Crystal record: LiHg2TlS4 (I-42m)

The starting structure is a calculated one from the Alexandria database (agm004873020).

PBEsol: plane-wave DFT (VASP), gave the structure
HSE06: hybrid DFT (VASP), relaxed for itself
SevenNet-0+D3(BJ): machine-learned potential, relaxed for itself
r2SCAN: meta-GGA DFT (GPAW), relaxed for itself

Computing times, on virtual CPUs of a shared Intel Xeon server
Method | k-points | One run
PBEsol (VASP) | 6×6×6 | not given
r2SCAN (GPAW) | 6×6×6 | 3.1 min on 6 CPUs
r2SCANh (VASP) | 3×3×3 | not given
HSE06 (VASP) | 3×3×3 | not given
SevenNet-0+D3(BJ) | n/a | under 1 s on 1 CPU
One run is the wall time to compute the 8-atom cell from scratch, at fixed geometry with those k-points, plus any analysis of its bands, orbitals and charges, which differs between methods. Semilocal runs correct the energies, forces and stresses of r2SCANh (VASP) and HSE06 (VASP) for a coarse k-mesh, and a single run's time leaves them out.

Spin-orbit coupling is left out of the properties listed below, though the crystal holds Hg and Tl. The formation energy's elemental references include the S8 molecule. The HSE06 k-mesh is coarse, which can put its gap about 0.1 eV off.

{"space_group": "I-42m (No. 121)", "abc_angstrom": [5.806, 5.806, 11.575], "angles": [90, 90, 90], "sites": [["Li", "2a", 0, 0, 0], ["S", "8i", 0.2592, 0.2592, 0.3795], ["Hg", "4d", 0, 0.5, 0.25], ["Tl", "2b", 0, 0, 0.5]]}

Li has 4 S at 2.42 Å; Tl has 4 S at 2.54 Å; Hg has 4 S at 2.54 Å.

Property | PBEsol | HSE06 | SevenNet-0+D3(BJ) | r2SCAN
Band gap (eV) | 0.44 | 1.37 | n/a | 0.80
Formation energy (eV/atom) | −0.408 | −0.461 | −0.451 | −0.525
Volume per atom (Å³) | 24.39 | 24.86 | 24.49 | 25.06
Bulk modulus (GPa) | 45 | n/a | 47 | 45
Harmonic-mean electron mass (m_e) | 0.085 | n/a | n/a | 0.133
Harmonic-mean hole mass (m_e) | 0.21 | n/a | n/a | 0.31
Shear modulus (GPa) | 14 | n/a | 7 | 14

In PBEsol the gap is direct; the valence edge is mainly S p; the conduction edge is mainly S p, S s and Hg s.

At 0 K, PBEsol finds no imaginary vibration at the zone centre.